Relaxed structures from a DFT study of La on Al's site in AlAs (F-43m)

They can include metastable forms and reference structures, such as a clean host or a free molecule. Learned potentials proposed many of the starting structures, and made any amorphous part.

A periodic cell (Al26As27La), relaxed in r2SCAN:
54
Lattice="-8.5181 0 8.5181 0 8.5181 8.5181 -8.5181 8.5181 0" pbc="T T T"
La -8.014 7.974 0.499
As -4.306 4.318 4.212
As -7.154 7.159 4.187
As -9.98 9.982 4.223
Al -2.883 2.887 5.634
Al -5.722 5.731 5.636
Al -8.565 8.562 5.649
As -7.119 4.302 7.069
As -9.96 7.128 7.077
As -4.29 7.131 7.072
As -12.812 9.982 7.056
As -7.128 9.963 7.076
As -9.976 12.823 7.06
Al -5.66 2.923 8.486
Al -2.941 5.646 8.486
Al -8.536 5.706 8.502
Al -5.704 8.539 8.502
Al -11.387 8.562 8.473
Al -8.564 11.386 8.473
As -9.968 4.301 9.918
As -7.112 7.117 9.925
As -12.85 7.157 9.882
As -9.96 9.963 9.91
As -4.295 9.979 9.913
As -12.788 12.771 9.934
As -7.157 12.859 9.878
As -15.404 10.258 10.149
As -10.278 15.387 10.166
Al -11.401 5.73 11.314
Al -5.692 5.685 11.344
Al -8.534 8.538 11.334
Al -5.724 11.413 11.313
Al -8.55 2.922 11.374
Al -14.109 8.642 11.445
Al -2.933 8.557 11.384
Al -11.364 11.363 11.362
Al -8.633 14.109 11.451
As -9.964 7.13 12.748
As -7.123 9.979 12.742
As -15.621 12.77 12.765
As -12.781 15.623 12.773
As -12.678 9.947 12.876
As -9.94 12.682 12.876
Al -8.549 5.645 14.095
Al -5.652 8.557 14.102
Al -14.194 11.363 14.19
Al -11.362 14.19 14.192
Al -11.249 8.547 14.305
Al -8.532 11.263 14.301
As -15.384 15.385 15.273
As -12.677 12.68 15.613
As -9.758 9.788 15.798
Al -14.102 14.107 16.92
Al -11.254 11.262 17.023

A periodic cell (Al26As27La, charge +2), relaxed in r2SCAN:
54
Lattice="-8.5181 0 8.5181 0 8.5181 8.5181 -8.5181 8.5181 0" pbc="T T T"
Al -0.013 2.753 2.741
Al -5.724 3.048 2.796
Al -3.011 0.336 2.991
Al -8.599 5.649 3.072
As -4.269 4.382 4.25
As -7.137 7.154 4.294
As -9.944 10.063 4.355
Al -5.514 0.32 5.505
Al -5.671 11.313 5.65
Al -2.81 3.056 5.71
Al -11.293 5.599 5.743
Al -5.725 5.709 5.701
Al -8.552 8.556 5.718
As -7.114 4.24 7.094
As -9.933 7.097 7.103
As -4.32 7.155 7.111
As -7.137 10.006 7.112
As -12.677 10.059 7.093
As -9.876 13.042 7.164
Al -13.972 5.653 8.441
Al -5.776 2.748 8.503
Al -8.528 5.647 8.508
Al -11.315 8.555 8.489
Al -5.742 8.556 8.526
Al -2.755 11.262 8.512
Al -8.53 11.452 8.508
La -8.521 15.957 8.526
Al -3.089 5.661 8.583
As -15.715 9.794 9.839
As -9.943 4.242 9.922
As -7.123 7.098 9.912
As -12.74 7.154 9.903
As -9.92 10.005 9.905
As -4.377 10.059 9.921
As -12.879 12.64 9.945
As -7.179 13.029 9.862
As -10.522 15.418 10.509
Al -5.759 5.607 11.276
Al -11.334 5.711 11.314
Al -14.227 8.532 11.326
Al -8.506 8.555 11.299
Al -11.385 11.31 11.369
As -9.925 7.156 12.72
As -7.106 10.051 12.666
As -15.612 12.647 12.677
As -12.788 9.887 12.769
As -12.774 15.461 12.76
As -9.957 12.632 12.867
Al -8.454 5.665 13.954
Al -11.347 8.532 14.211
Al -8.52 11.253 14.286
As -15.058 15.424 15.045
As -12.695 12.639 15.593
As -9.854 9.776 15.708

A periodic cell (Al26As27La, charge -2), relaxed in r2SCAN:
54
Lattice="-8.5181 0 8.5181 0 8.5181 8.5181 -8.5181 8.5181 0" pbc="T T T"
Al -0.088 2.879 2.916
As -4.292 4.28 4.224
As -7.132 7.141 4.199
As -10.005 9.921 4.225
Al -2.867 2.819 5.641
Al -8.569 8.515 5.647
Al -8.524 2.808 5.728
Al -5.696 5.713 5.651
Al -0.042 5.67 5.657
As -12.8 9.921 7.033
As -7.086 4.291 7.066
As -9.962 7.1 7.072
As -4.262 7.132 7.074
As -7.133 9.949 7.055
As -9.984 12.79 7.051
Al -5.627 2.848 8.44
Al -11.309 2.81 8.508
Al -8.545 5.665 8.489
Al -2.87 5.662 8.474
Al -11.374 8.517 8.47
Al -5.713 8.516 8.482
Al -8.569 11.359 8.465
La -16.471 8.548 9.1
As -9.968 4.292 9.945
As -12.827 7.142 9.905
As -7.122 7.093 9.911
As -9.969 9.948 9.906
As -4.288 9.943 9.907
As -12.752 12.791 9.873
As -7.143 12.795 9.893
As -10.108 15.486 10.014
As -15.08 10.537 10.502
Al -5.711 5.615 11.319
Al -11.376 5.71 11.341
Al -8.546 8.517 11.329
Al -2.898 8.476 11.338
Al -11.361 11.372 11.35
Al -5.718 11.36 11.321
Al -8.595 14.153 11.369
Al -14.06 8.575 11.497
As -12.811 15.584 12.744
As -9.956 7.131 12.775
As -7.122 9.943 12.753
As -9.924 12.744 12.816
As -15.676 12.812 12.806
As -12.644 9.951 12.907
Al -5.694 8.477 14.146
Al -14.206 11.374 14.182
Al -11.37 14.178 14.178
Al -11.225 8.556 14.321
As -15.536 15.491 15.458
As -12.741 12.744 15.627
As -9.816 9.938 15.74
Al -14.186 14.152 16.966

A periodic cell (Al26As27La, charge -4), relaxed in r2SCAN:
54
Lattice="-8.5181 0 8.5181 0 8.5181 8.5181 -8.5181 8.5181 0" pbc="T T T"
La -8.12 8.99 1.104
Al -0.182 3.123 3.088
As -7.1 7.054 4.147
As -9.994 9.858 4.139
As -4.261 4.27 4.193
Al -2.826 2.805 5.581
Al -5.695 5.678 5.628
Al -8.527 8.483 5.558
Al -8.532 2.829 5.722
As -7.1 9.942 6.932
As -9.963 7.063 6.999
As -12.753 9.973 7.02
As -9.95 12.792 7.017
As -7.04 4.242 7.077
As -4.245 7.083 7.054
Al -8.516 5.652 8.42
Al -11.347 8.525 8.409
Al -5.703 8.521 8.411
Al -8.505 11.345 8.398
Al -2.961 5.519 8.481
Al -14.423 10.999 8.589
As -9.962 4.293 9.874
As -12.717 7.076 9.863
As -7.102 7.087 9.865
As -9.912 9.937 9.852
As -4.275 9.937 9.85
As -12.892 12.616 9.856
As -7.104 12.777 9.855
As -10.125 15.438 9.896
Al -11.317 5.713 11.332
Al -2.932 8.412 11.27
Al -8.506 8.525 11.319
As -15.047 10.622 11.256
Al -11.359 11.324 11.315
Al -5.689 11.343 11.29
Al -14.224 14.117 11.309
Al -8.596 14.149 11.28
Al -13.951 8.433 11.478
As -12.848 15.588 12.748
As -9.912 7.139 12.78
As -7.092 9.947 12.754
As -9.929 12.728 12.753
As -12.494 9.837 12.887
As -15.736 13.086 12.927
Al -14.301 11.265 13.763
Al -11.419 14.124 14.141
Al -14.208 17.019 14.223
Al -8.51 5.93 14.386
Al -11.145 8.533 14.365
As -12.895 12.694 15.489
As -9.774 9.945 15.765
As -15.634 15.834 15.794
Al -11.359 11.377 16.911
Al -14.197 14.219 16.917

A periodic cell (Al26As27La, charge -3, atomic moments summing to 0.3 μB), relaxed in r2SCAN:
54
Lattice="-8.5181 0 8.5181 0 8.5181 8.5181 -8.5181 8.5181 0" pbc="T T T"
La -8.094 8.976 1.076
Al -0.148 3.086 3.046
As -9.999 9.868 4.149
As -4.259 4.274 4.187
As -7.115 7.046 4.155
Al -2.835 2.815 5.598
Al -5.699 5.671 5.637
Al -8.53 8.482 5.569
Al -8.529 2.829 5.724
As -7.111 9.938 6.941
As -9.961 7.061 7.01
As -12.739 9.964 7.023
As -9.95 12.796 7.027
As -7.05 4.254 7.081
As -4.242 7.084 7.053
Al -8.51 5.668 8.437
Al -11.339 8.52 8.42
Al -5.703 8.522 8.411
Al -8.506 11.35 8.406
Al -11.476 14.043 8.486
Al -14.416 11.028 8.562
As -9.974 4.297 9.882
As -12.729 7.085 9.859
As -7.097 7.1 9.871
As -9.905 9.935 9.862
As -4.279 9.941 9.852
As -12.885 12.623 9.855
As -7.101 12.782 9.853
As -10.122 15.44 9.901
As -15.018 10.63 11.225
Al -5.711 5.608 11.303
Al -11.326 5.73 11.327
Al -2.93 8.417 11.269
Al -8.497 8.526 11.33
Al -11.355 11.321 11.315
Al -5.697 11.349 11.293
Al -8.601 14.132 11.283
Al -13.985 8.436 11.471
As -12.842 15.588 12.744
As -9.911 7.139 12.79
As -7.089 9.948 12.769
As -9.934 12.726 12.762
As -12.504 9.825 12.877
As -15.74 13.072 12.915
Al -14.318 11.243 13.765
Al -11.417 14.132 14.145
Al -14.203 17.011 14.226
Al -8.506 5.915 14.382
Al -11.152 8.539 14.364
As -12.89 12.694 15.48
As -9.78 9.946 15.763
As -15.631 15.82 15.781
Al -11.369 11.37 16.909
Al -14.198 14.214 16.908

A periodic cell (Al26As27La, charge -3, atomic moments summing to 0.7 μB), relaxed in r2SCAN:
54
Lattice="-8.5181 0 8.5181 0 8.5181 8.5181 -8.5181 8.5181 0" pbc="T T T"
Al -0.066 2.778 2.818
Al -5.494 8.478 3.035
As -4.294 4.286 4.225
As -7.144 7.103 4.229
As -10.002 9.917 4.25
Al -2.869 2.833 5.649
Al -8.556 8.515 5.65
Al -8.538 2.815 5.727
Al -5.702 5.715 5.662
As -12.785 9.92 7.034
As -7.101 4.295 7.08
As -9.972 7.082 7.064
As -4.258 7.132 7.074
As -7.121 9.948 7.057
As -9.97 12.799 7.066
Al -5.733 2.755 8.447
Al -11.31 2.812 8.501
Al -8.539 5.685 8.5
Al -2.876 5.679 8.5
Al -11.387 8.515 8.479
Al -5.7 8.531 8.499
Al -8.547 11.353 8.486
La -16.445 8.706 9.086
As -12.801 12.771 9.829
As -9.956 4.29 9.94
As -12.813 7.11 9.895
As -7.114 7.105 9.921
As -9.977 9.948 9.913
As -4.27 9.95 9.916
As -7.133 12.799 9.899
As -10.072 15.536 9.979
As -14.936 10.501 10.639
Al -5.714 5.608 11.318
Al -11.377 5.718 11.333
Al -8.535 8.531 11.335
Al -2.882 8.48 11.338
Al -11.412 11.379 11.335
Al -5.717 11.355 11.319
Al -8.588 14.184 11.335
As -12.817 15.586 12.732
As -9.964 7.135 12.777
As -7.121 9.952 12.768
As -9.934 12.744 12.78
As -15.716 12.787 12.766
As -12.634 9.95 12.918
Al -5.691 8.484 14.149
Al -14.217 11.376 14.141
Al -8.541 5.686 14.164
Al -11.394 14.162 14.159
Al -11.237 8.569 14.318
As -15.558 15.529 15.47
As -12.77 12.741 15.62
As -9.838 9.938 15.717
Al -14.211 14.184 16.967

A periodic cell (Al26As27La, charge +1, atomic moments summing to 0.6 μB), relaxed in r2SCAN:
54
Lattice="-8.5181 0 8.5181 0 8.5181 8.5181 -8.5181 8.5181 0" pbc="T T T"
Al -5.699 2.955 2.819
Al -2.945 0.183 2.94
Al -8.571 5.61 3.011
As -4.272 4.353 4.245
As -7.131 7.151 4.254
As -9.941 10.034 4.293
Al -5.576 0.183 5.575
Al -2.833 2.97 5.682
Al -11.332 5.67 5.704
Al -5.718 5.715 5.687
Al -8.543 8.566 5.689
Al -8.53 2.763 5.771
As -7.119 4.273 7.097
As -9.939 7.131 7.097
As -4.294 7.146 7.096
As -12.738 10.036 7.095
As -7.115 9.991 7.1
As -9.911 12.927 7.124
Al -11.268 2.765 8.507
Al -5.723 2.84 8.516
Al -14.025 5.612 8.467
Al -8.523 5.697 8.513
Al -2.997 5.654 8.531
Al -11.346 8.566 8.495
Al -5.706 8.558 8.523
Al -8.53 11.416 8.505
La -8.382 16.247 8.658
As -9.938 4.274 9.918
As -7.107 7.128 9.93
As -12.779 7.151 9.907
As -15.616 9.967 9.933
As -9.934 9.991 9.922
As -4.307 10.021 9.927
As -7.146 12.924 9.89
As -12.838 12.724 9.954
As -10.398 15.348 10.381
Al -8.517 2.839 11.309
Al -11.347 5.716 11.32
Al -5.701 5.689 11.335
Al -8.511 8.559 11.332
Al -14.2 8.573 11.353
Al -11.376 11.342 11.373
As -9.938 7.147 12.744
As -7.108 10.02 12.732
As -15.6 12.724 12.716
As -12.763 9.908 12.792
As -12.771 15.61 12.783
As -9.951 12.677 12.873
Al -8.502 5.655 14.04
Al -11.324 8.548 14.231
Al -14.182 11.343 14.177
As -15.174 15.352 15.159
As -12.683 12.679 15.603
As -9.852 9.819 15.706

A periodic cell (Al26As27La, charge +1, atomic moments summing to 0.6 μB), relaxed in r2SCAN:
54
Lattice="-8.5181 0 8.5181 0 8.5181 8.5181 -8.5181 8.5181 0" pbc="T T T"
Al -5.7 2.96 2.82
Al -2.951 0.189 2.93
Al -8.573 5.607 3.012
As -4.27 4.349 4.249
As -7.139 7.138 4.264
As -9.942 10.028 4.292
Al -5.585 0.187 5.57
Al -2.835 2.965 5.682
Al -11.342 5.678 5.695
Al -5.715 5.714 5.685
Al -8.55 8.558 5.689
Al -8.532 2.782 5.75
As -7.116 4.272 7.092
As -9.941 7.121 7.096
As -4.298 7.136 7.109
As -12.74 10.028 7.094
As -7.125 9.987 7.099
As -9.912 12.931 7.125
Al -11.29 2.786 8.506
Al -5.753 2.805 8.511
Al -14.026 5.611 8.465
Al -3.03 5.619 8.545
Al -8.528 5.686 8.509
Al -11.346 8.559 8.489
Al -5.716 8.557 8.523
Al -8.531 11.416 8.506
La -8.478 16.192 8.564
As -9.944 4.273 9.921
As -12.77 7.138 9.9
As -7.115 7.121 9.922
As -15.653 9.894 9.898
As -9.935 9.987 9.914
As -4.318 10.023 9.92
As -7.145 12.924 9.892
As -12.876 12.688 9.958
As -10.425 15.318 10.4
Al -8.524 2.805 11.282
Al -11.35 5.715 11.325
Al -5.71 5.686 11.326
Al -14.212 8.541 11.341
Al -8.511 8.557 11.323
Al -11.382 11.337 11.364
As -9.926 7.138 12.742
As -7.114 10.021 12.723
As -15.598 12.691 12.679
As -12.785 9.912 12.772
As -12.782 15.611 12.771
As -9.972 12.676 12.867
Al -8.489 5.622 14.009
Al -11.357 8.534 14.201
Al -14.193 11.339 14.173
As -15.159 15.326 15.137
As -12.691 12.679 15.583
As -9.899 9.849 15.662

A periodic cell (Al63As64La), relaxed in r2SCAN:
128
Lattice="-11.3574 0 11.3574 0 11.3574 11.3574 -11.3574 11.3574 0" pbc="T T T"
Al -2.862 2.865 0.017
Al -5.65 5.646 0.029
Al -8.43 8.433 0.003
Al -5.665 2.823 2.861
Al -8.502 5.663 2.854
Al -2.824 5.665 2.861
Al -11.355 8.433 2.927
Al -5.663 8.501 2.855
Al -14.244 11.338 2.922
Al -8.443 11.359 2.914
Al -11.333 14.236 2.911
As -4.242 4.242 4.279
As -7.083 7.083 4.274
As -9.924 9.925 4.27
As -12.759 12.761 4.275
Al -8.496 2.822 5.692
Al -11.328 5.646 5.707
Al -5.662 5.662 5.695
Al -14.179 8.492 5.706
Al -8.502 8.501 5.694
Al -2.821 8.497 5.695
Al -17.016 11.344 5.699
Al -11.343 11.34 5.699
Al -5.652 11.326 5.705
Al -14.18 14.18 5.7
Al -8.495 14.176 5.704
Al -11.345 17.01 5.695
As -7.078 4.242 7.115
As -9.916 7.082 7.115
As -4.24 7.079 7.116
As -12.758 9.918 7.117
As -7.082 9.916 7.117
As -15.596 12.761 7.117
As -9.92 12.757 7.118
As -12.761 15.597 7.119
Al -11.341 2.864 8.495
Al -14.176 5.659 8.538
Al -8.496 5.664 8.533
Al -17.009 8.492 8.536
Al -11.338 8.497 8.536
Al -5.662 8.497 8.535
Al -19.793 11.338 8.47
Al -14.178 11.338 8.536
Al -8.5 11.335 8.537
Al -2.861 11.349 8.496
Al -17.014 14.179 8.534
Al -11.34 14.176 8.537
Al -5.661 14.173 8.538
Al -14.178 17.017 8.536
Al -8.495 17.006 8.536
Al -11.33 19.793 8.469
As -9.914 4.245 9.954
As -12.757 7.078 9.957
As -7.077 7.079 9.955
As -15.597 9.918 9.956
As -9.917 9.915 9.957
As -4.24 9.919 9.957
As -18.439 12.762 9.954
As -12.757 12.755 9.957
As -7.08 12.755 9.959
As -15.595 15.597 9.953
As -9.919 15.596 9.957
As -12.756 18.445 9.957
Al -11.336 5.66 11.378
Al -14.178 8.497 11.376
Al -8.497 8.495 11.377
Al -17.016 11.34 11.372
Al -11.337 11.333 11.377
Al -5.661 11.335 11.38
Al -19.803 14.236 11.38
Al -14.177 14.175 11.374
Al -8.5 14.175 11.377
Al -17.019 17.01 11.369
Al -11.34 17.015 11.374
Al -14.246 19.793 11.384
La -11.299 22.595 11.416
As -12.76 4.245 12.8
As -15.599 7.082 12.798
As -9.914 7.077 12.799
As -18.444 9.925 12.791
As -12.757 9.915 12.797
As -7.078 9.914 12.8
As -15.596 12.757 12.795
As -9.917 12.754 12.796
As -4.243 12.761 12.798
As -18.404 15.625 12.804
As -12.757 15.596 12.795
As -7.085 15.597 12.798
As -15.634 18.394 12.803
As -9.925 18.448 12.789
As -21.07 12.98 13.001
As -13.007 21.042 13.037
Al -11.336 8.495 14.217
Al -14.177 11.335 14.214
Al -8.496 11.334 14.217
Al -17.01 14.176 14.219
Al -11.337 14.174 14.214
Al -19.852 17.016 14.22
Al -14.178 17.006 14.22
Al -17.02 19.849 14.22
As -12.759 7.079 15.637
As -15.597 9.916 15.632
As -9.914 9.914 15.636
As -12.755 12.755 15.634
As -7.079 12.759 15.635
As -15.595 15.593 15.639
As -9.916 15.597 15.63
As -18.435 18.433 15.637
As -18.396 12.763 15.675
As -21.268 15.625 15.668
As -12.764 18.389 15.681
As -15.632 21.267 15.673
Al -11.333 11.335 17.053
Al -14.176 14.173 17.053
Al -17.015 17.013 17.056
Al -19.852 19.849 17.052
As -21.268 18.394 18.437
As -18.399 21.267 18.44
As -12.757 9.919 18.474
As -15.62 12.76 18.452
As -9.916 12.761 18.472
As -18.432 15.593 18.476
As -12.762 15.617 18.453
As -15.595 18.43 18.477
As -12.924 12.936 21.148
As -21.035 21.043 21.066
As -15.619 15.617 21.31
As -18.391 18.389 21.308

A periodic cell (Al63As64La, charge +2), relaxed in r2SCAN:
128
Lattice="-11.3574 0 11.3574 0 11.3574 11.3574 -11.3574 11.3574 0" pbc="T T T"
Al -5.711 2.929 2.849
Al -8.525 5.78 2.835
Al -3.005 0.211 3.004
Al -11.391 8.48 3.025
As -4.263 4.319 4.263
As -7.098 7.168 4.261
As -9.948 9.988 4.286
As -12.775 12.855 4.317
Al -8.508 2.926 5.649
Al -5.677 0.105 5.678
Al -2.849 2.929 5.712
Al -11.344 5.65 5.743
Al -5.678 5.738 5.68
Al -14.196 8.525 5.74
Al -8.527 8.549 5.704
Al -11.374 11.394 5.716
As -7.094 4.318 7.095
As -9.944 7.122 7.114
As -4.26 7.169 7.099
As -12.779 9.963 7.121
As -7.112 9.977 7.111
As -15.604 12.83 7.111
As -9.946 12.818 7.116
As -12.775 15.692 7.133
Al -8.351 0.206 8.353
Al -5.645 2.928 8.51
Al -14.174 5.666 8.541
Al -8.53 5.698 8.531
Al -2.833 5.782 8.526
Al -16.977 8.526 8.52
Al -11.359 8.535 8.537
Al -5.704 8.55 8.527
Al -14.188 11.396 8.527
Al -8.533 11.39 8.533
Al -11.366 14.24 8.529
Al -11.366 2.811 8.567
As -9.94 4.259 9.941
As -12.771 7.108 9.945
As -7.113 7.121 9.945
As -15.595 9.963 9.936
As -9.944 9.963 9.944
As -4.287 9.989 9.947
As -12.772 12.814 9.944
As -7.116 12.818 9.945
As -18.398 12.853 9.94
As -15.583 15.69 9.941
As -9.947 15.669 9.948
As -12.738 18.611 9.98
Al -14.151 2.814 11.349
Al -5.74 5.652 11.346
Al -19.695 8.482 11.328
Al -17 11.394 11.343
Al -8.562 2.815 11.367
Al -16.975 5.653 11.372
Al -11.357 5.679 11.358
Al -14.179 8.536 11.357
Al -8.535 8.535 11.359
Al -3.023 8.484 11.391
Al -11.357 11.385 11.358
Al -5.717 11.395 11.373
Al -14.187 14.239 11.351
Al -8.529 14.24 11.366
Al -11.359 17.098 11.359
La -11.355 21.83 11.367
As -21.343 12.717 12.729
As -9.978 18.608 12.74
As -12.775 4.26 12.775
As -15.602 7.123 12.772
As -9.944 7.108 12.771
As -18.43 9.988 12.77
As -12.772 9.964 12.772
As -7.12 9.963 12.78
As -15.6 12.817 12.771
As -9.943 12.814 12.773
As -4.318 12.854 12.775
As -18.488 15.587 12.774
As -12.769 15.668 12.77
As -7.132 15.691 12.775
As -15.707 18.389 12.825
As -13.275 21.055 13.277
Al -11.347 2.816 14.153
Al -14.185 5.699 14.186
Al -8.54 5.668 14.175
Al -17.012 8.55 14.19
Al -11.356 8.536 14.18
Al -5.739 8.526 14.196
Al -19.887 11.406 14.186
Al -14.183 11.39 14.184
Al -8.526 11.396 14.189
Al -17.047 14.196 14.196
Al -11.35 14.239 14.188
Al -14.217 17.014 14.219
As -12.771 7.123 15.603
As -15.605 9.977 15.605
As -9.935 9.963 15.595
As -18.454 12.775 15.62
As -12.77 12.817 15.601
As -7.11 12.83 15.605
As -21.3 15.588 15.586
As -15.629 15.601 15.63
As -9.94 15.689 15.586
As -18.469 18.429 15.604
As -12.824 18.387 15.71
As -15.676 21.263 15.677
Al -11.37 5.654 16.976
Al -8.519 8.527 16.977
Al -14.189 8.55 17.013
Al -17.036 11.365 17.038
Al -11.342 11.393 17
Al -19.878 14.197 17.026
Al -14.194 14.196 17.049
Al -17.036 17.036 17.038
As -12.769 9.989 18.431
As -9.94 12.851 18.399
As -18.445 15.602 18.446
As -21.249 18.392 18.368
As -18.392 21.264 18.393
As -15.619 12.775 18.456
As -12.771 15.584 18.49
As -15.603 18.428 18.471
Al -11.325 8.485 19.697
Al -14.185 11.405 19.89
Al -17.026 14.197 19.879
Al -19.856 17.017 19.857
As -20.801 21.06 20.805
As -12.727 12.711 21.35
As -15.585 15.587 21.301
As -18.366 18.391 21.251

A periodic cell (Al63As64La, charge +1, atomic moments summing to 0.6 μB), relaxed in r2SCAN:
128
Lattice="-11.3574 0 11.3574 0 11.3574 11.3574 -11.3574 11.3574 0" pbc="T T T"
Al -5.623 5.62 0.014
Al -5.701 2.869 2.847
Al -8.529 5.722 2.831
Al -2.837 5.673 2.834
Al -11.357 14.198 2.844
Al -2.97 0.094 2.972
Al -11.393 8.425 2.987
As -4.266 4.274 4.263
As -7.105 7.119 4.254
As -9.955 9.951 4.255
As -12.782 12.805 4.291
Al -0.01 5.642 5.643
Al -5.676 0.035 5.683
Al -8.512 2.868 5.659
Al -2.848 2.873 5.701
Al -11.345 5.619 5.737
Al -5.683 5.694 5.676
Al -14.201 8.498 5.717
Al -8.53 8.52 5.682
Al -5.668 11.334 5.692
Al -11.374 11.359 5.694
Al -8.517 14.175 5.683
As -7.096 4.274 7.094
As -9.94 7.095 7.105
As -4.263 7.117 7.097
As -12.78 9.932 7.11
As -7.113 9.937 7.104
As -15.61 12.793 7.106
As -9.947 12.775 7.106
As -12.779 15.64 7.119
Al -8.387 0.093 8.391
Al -5.657 2.873 8.511
Al -14.18 5.643 8.537
Al -8.525 5.672 8.522
Al -2.837 5.721 8.522
Al -17 8.499 8.516
Al -11.36 8.508 8.529
Al -5.695 8.515 8.521
Al -14.195 11.361 8.522
Al -8.528 11.356 8.529
Al -11.363 14.2 8.523
Al -5.666 14.166 8.528
Al -8.507 16.995 8.51
As -9.939 4.246 9.94
As -12.773 7.084 9.944
As -7.108 7.092 9.94
As -15.607 9.933 9.937
As -9.942 9.932 9.944
As -4.276 9.943 9.941
As -18.425 12.806 9.934
As -12.776 12.78 9.94
As -7.105 12.773 9.95
As -15.597 15.641 9.937
As -9.947 15.624 9.947
As -12.757 18.523 9.959
Al -5.716 5.642 11.35
Al -19.731 8.425 11.324
Al -17.022 11.359 11.343
Al -11.355 5.663 11.362
Al -2.974 8.444 11.367
Al -14.188 8.509 11.357
Al -8.526 8.509 11.362
Al -11.357 11.355 11.359
Al -5.694 11.352 11.374
Al -2.802 14.147 11.361
Al -19.871 14.2 11.359
Al -14.193 14.2 11.354
Al -8.524 14.197 11.362
Al -11.361 17.05 11.355
La -11.25 22.031 11.47
As -9.969 18.533 12.748
As -12.777 4.246 12.778
As -15.612 7.095 12.777
As -9.938 7.085 12.779
As -12.773 9.932 12.775
As -7.107 9.93 12.785
As -18.461 9.951 12.763
As -21.252 12.836 12.82
As -15.61 12.776 12.77
As -9.938 12.778 12.779
As -4.292 12.799 12.784
As -18.459 15.593 12.785
As -12.769 15.624 12.77
As -7.121 15.637 12.779
As -15.682 18.379 12.808
As -13.211 20.99 13.199
Al -17.034 8.52 14.187
Al -11.355 8.509 14.191
Al -5.705 8.504 14.206
Al -19.861 11.39 14.212
Al -14.188 11.356 14.189
Al -8.519 11.358 14.198
Al -17.034 14.175 14.201
Al -11.355 14.197 14.193
Al -19.881 17.017 14.193
Al -14.207 16.995 14.21
As -12.777 7.093 15.609
As -15.612 9.937 15.605
As -9.932 9.93 15.61
As -18.435 12.759 15.64
As -12.768 12.773 15.612
As -7.103 12.788 15.614
As -21.289 15.592 15.615
As -15.615 15.581 15.632
As -9.938 15.637 15.597
As -18.456 18.423 15.619
As -12.807 18.359 15.706
As -15.668 21.264 15.678
Al -14.195 8.515 17.022
Al -8.51 8.504 17.011
Al -11.343 11.352 17.023
Al -17.032 17.009 17.042
Al -14.189 14.166 17.052
As -12.775 9.943 18.442
As -9.932 12.798 18.426
As -21.267 18.38 18.391
As -18.397 21.264 18.407
As -15.608 12.746 18.466
As -18.443 15.581 18.459
As -12.768 15.561 18.493
As -15.605 18.414 18.47
Al -11.348 8.445 19.743
Al -14.179 11.364 19.896
Al -11.356 14.147 19.916
As -20.876 20.992 20.866
As -12.744 12.721 21.332
As -15.582 15.561 21.306
As -18.369 18.359 21.267

A periodic cell (Al26As27La, charge +2), relaxed in r2SCAN:
54
Lattice="-8.5181 0 8.5181 0 8.5181 8.5181 -8.5181 8.5181 0" pbc="T T T"
Al -3.043 5.744 2.821
Al -0.453 2.94 2.924
Al -8.527 5.723 2.851
Al -5.577 8.624 3.131
As -4.385 4.288 4.261
As -7.13 7.169 4.302
As -10.118 9.929 4.372
Al -0.21 5.467 5.459
Al -8.515 2.845 5.736
Al -3.071 2.832 5.733
Al -11.318 5.698 5.674
Al -5.688 5.755 5.726
Al -8.558 8.569 5.722
Al -5.562 11.284 5.747
As -7.133 4.348 7.13
As -4.206 7.145 7.117
As -10.001 7.167 7.13
As -7.09 9.956 7.105
As -10.019 12.701 7.057
As -13.048 9.913 7.199
Al -5.671 14.039 8.442
Al -8.556 5.759 8.533
Al -5.654 8.538 8.52
Al -11.45 8.569 8.529
Al -8.546 11.347 8.495
Al -11.224 14.308 8.498
Al -5.641 3.13 8.62
La -16.077 8.499 8.711
As -10.092 4.401 9.907
As -7.092 7.13 9.934
As -13 7.207 9.889
As -9.976 9.947 9.918
As -4.256 9.965 9.932
As -7.155 12.79 9.915
As -12.583 12.898 9.947
As -9.849 15.718 9.945
As -15.345 10.653 10.663
Al -5.587 5.75 11.274
Al -8.546 8.524 11.32
Al -2.841 8.516 11.309
Al -5.731 11.355 11.325
Al -11.265 11.404 11.398
As -15.415 12.569 12.572
As -9.997 7.08 12.689
As -7.163 9.959 12.748
As -9.863 12.817 12.821
As -12.723 15.629 12.751
As -12.545 9.952 12.917
Al -5.733 8.469 14.047
Al -11.163 8.513 14.338
As -15.511 15.148 15.149
As -12.666 12.738 15.614
As -9.731 9.899 15.766
Al -11.287 11.285 17.021
